Computed properties of Rb2ZnGeSe4 (I-42m)

The starting structure is a calculated one, made by putting other elements into a structure from the Materials Project or the Crystallography Open Database and relaxing it with the learned potential PET-OMat.

Method
We optimised the atoms and lattice with plane-wave r2SCAN in our DFT code, keeping the symmetry. We then ran the hybrid HSE06 (our DFT code) on the result. For comparison we relaxed it with PBEsol (our DFT code).

Computing times, on virtual CPUs of a shared AMD EPYC server
Method | k-points | One run
r2SCAN (our DFT code) | 5×5×5 | 58 s on 1 CPU
PBEsol (our DFT code) | 5×5×5 | 30 s on 1 CPU
r2SCAN+rVV10 (our DFT code) | 5×5×5 | 32 s on 1 CPU
HSE06 (our DFT code) | 3×3×3 | 64 s on 1 CPU
DD-RSH-CAM (our DFT code) | 3×3×3 | 85 s on 1 CPU
One run is the wall time to compute the 8-atom cell from scratch, at fixed geometry with those k-points, plus any analysis of its bands, orbitals and charges, which differs between methods. One run of DD-RSH-CAM (our DFT code) leaves out the run for its permittivity.

Structure
The crystal is tetragonal (I-42m). Its primitive cell in extended XYZ format, in Å:
8
Lattice="4.147 3.3112 -4.147 -4.147 3.3112 4.147 4.147 -3.3112 4.147" pbc="T T T"
Zn 0 0 0
Ge 0 3.311 0
Se 1.275 4.871 1.275
Se 1.275 1.751 -1.275
Se 2.872 1.56 2.872
Se -1.275 1.751 1.275
Rb 0 0 4.147
Rb 4.147 0 0

Zn has 4 Se at 2.51 Å; Ge has 4 Se at 2.38 Å.

Properties
Property | Method and value
Band gap (eV) | r2SCAN gives 2.12, HSE06 gives 2.72, PBEsol gives 1.60
Formation energy (eV/atom) | r2SCAN gives −0.965, PBEsol gives −0.791
Volume per atom (Å³) | r2SCAN gives 28.47, PBEsol gives 27.35
Mean static permittivity | r2SCAN gives 8.0, PBEsol gives 9.0
Bulk modulus (GPa) | PBEsol gives 24
Harmonic-mean electron mass (m_e) | r2SCAN gives 0.555, PBEsol gives 0.491

In r2SCAN the gap is indirect; the valence edge is mainly Se p; the conduction edge is mainly Se p and Ge s. BEEF-vdW in the program VASP disagrees on the volume per atom, giving 30.55 Å³. The hybrid DD-RSH-CAM in our DFT code disagrees on the band gap, giving 3.42 eV.

Stability
At 0 K, r2SCAN finds no imaginary vibration at the zone centre.